Relaxed structures: Cs5AuO2Se

In Cs5AuO2Se, every Cs atom was replaced by K, Rb or Tl. Each began in the structure of Cs5AuO2Se, and the atoms and the lattice relaxed within its symmetry.

Cs5AuO2Se (P4/mmm), relaxed in r2SCAN (VASP):
{"group": "P4/mmm", "cell": {"a": 5.91, "c": 9.726}, "sites": [["Au", "1b", 0, 0, 0.5], ["Cs", "1a", 0, 0, 0], ["Cs", "4i", 0, 0.5, 0.2586], ["O", "2g", 0, 0, 0.2936], ["Se", "1c", 0.5, 0.5, 0]]}

Cs5AuO2Se (P4/mmm), relaxed in SCAN+rVV10 (VASP):
{"group": "P4/mmm", "cell": {"a": 5.86, "c": 9.621}, "sites": [["Au", "1b", 0, 0, 0.5], ["Cs", "1a", 0, 0, 0], ["Cs", "4i", 0, 0.5, 0.2592], ["O", "2g", 0, 0, 0.2938], ["Se", "1c", 0.5, 0.5, 0]]}

K5AuO2Se (P4/mmm), relaxed in r2SCAN (VASP):
{"group": "P4/mmm", "cell": {"a": 5.282, "c": 9.125}, "sites": [["Au", "1b", 0, 0, 0.5], ["K", "1a", 0, 0, 0], ["K", "4i", 0, 0.5, 0.2499], ["O", "2g", 0, 0, 0.2804], ["Se", "1c", 0.5, 0.5, 0]]}

K5AuO2Se (P4/mmm), relaxed in PBEsol (VASP):
{"group": "P4/mmm", "cell": {"a": 5.26, "c": 9.059}, "sites": [["Au", "1b", 0, 0, 0.5], ["K", "1a", 0, 0, 0], ["K", "4i", 0, 0.5, 0.2499], ["O", "2g", 0, 0, 0.28], ["Se", "1c", 0.5, 0.5, 0]]}

K5AuO2Se (P4/mmm), relaxed in SCAN+rVV10 (VASP):
{"group": "P4/mmm", "cell": {"a": 5.243, "c": 9.042}, "sites": [["Au", "1b", 0, 0, 0.5], ["K", "1a", 0, 0, 0], ["K", "4i", 0, 0.5, 0.2511], ["O", "2g", 0, 0, 0.2808], ["Se", "1c", 0.5, 0.5, 0]]}

Rb5AuO2Se (P4/mmm), relaxed in PBEsol (VASP):
{"group": "P4/mmm", "cell": {"a": 5.537, "c": 9.314}, "sites": [["Au", "1b", 0, 0, 0.5], ["O", "2g", 0, 0, 0.2859], ["Rb", "1a", 0, 0, 0], ["Rb", "4i", 0, 0.5, 0.2535], ["Se", "1c", 0.5, 0.5, 0]]}

Rb5AuO2Se (P4/mmm), relaxed in SCAN+rVV10 (VASP):
{"group": "P4/mmm", "cell": {"a": 5.534, "c": 9.313}, "sites": [["Au", "1b", 0, 0, 0.5], ["O", "2g", 0, 0, 0.2871], ["Rb", "1a", 0, 0, 0], ["Rb", "4i", 0, 0.5, 0.2546], ["Se", "1c", 0.5, 0.5, 0]]}

Tl5AuO2Se (P4/mmm), unstable to distortion according to a learned potential, relaxed in PBEsol (VASP) (doubtful: two programs disagree under PBEsol):
{"group": "P4/mmm", "cell": {"a": 5.085, "c": 9.631}, "sites": [["Au", "1b", 0, 0, 0.5], ["O", "2g", 0, 0, 0.294], ["Se", "1c", 0.5, 0.5, 0], ["Tl", "1a", 0, 0, 0], ["Tl", "4i", 0, 0.5, 0.2313]]}

Tl5AuO2Se (P4/mmm), unstable to distortion according to a learned potential, relaxed in SCAN+rVV10 (VASP):
{"group": "P4/mmm", "cell": {"a": 5.233, "c": 9.265}, "sites": [["Au", "1b", 0, 0, 0.5], ["O", "2g", 0, 0, 0.2867], ["Se", "1c", 0.5, 0.5, 0], ["Tl", "1a", 0, 0, 0], ["Tl", "4i", 0, 0.5, 0.2424]]}

Tl5AuO2Se (P4/mmm), held on the lattice of Cs5AuO2Se, relaxed in r2SCAN (VASP):
{"group": "P4/mmm", "cell": {"a": 5.91, "c": 9.727}, "sites": [["Au", "1b", 0, 0, 0.5], ["O", "2g", 0, 0, 0.2899], ["Se", "1c", 0.5, 0.5, 0], ["Tl", "1a", 0, 0, 0], ["Tl", "4i", 0, 0.5, 0.2387]]}

Tl5AuO2Se (P4/mmm), held on the lattice of Cs5AuO2Se, relaxed in PBEsol (VASP):
{"group": "P4/mmm", "cell": {"a": 5.837, "c": 9.586}, "sites": [["Au", "1b", 0, 0, 0.5], ["O", "2g", 0, 0, 0.289], ["Se", "1c", 0.5, 0.5, 0], ["Tl", "1a", 0, 0, 0], ["Tl", "4i", 0, 0.5, 0.2296]]}

Tl5AuO2Se (P4/mmm), held on the lattice of Cs5AuO2Se, relaxed in SCAN+rVV10 (VASP):
{"group": "P4/mmm", "cell": {"a": 5.86, "c": 9.622}, "sites": [["Au", "1b", 0, 0, 0.5], ["O", "2g", 0, 0, 0.2906], ["Se", "1c", 0.5, 0.5, 0], ["Tl", "1a", 0, 0, 0], ["Tl", "4i", 0, 0.5, 0.2397]]}
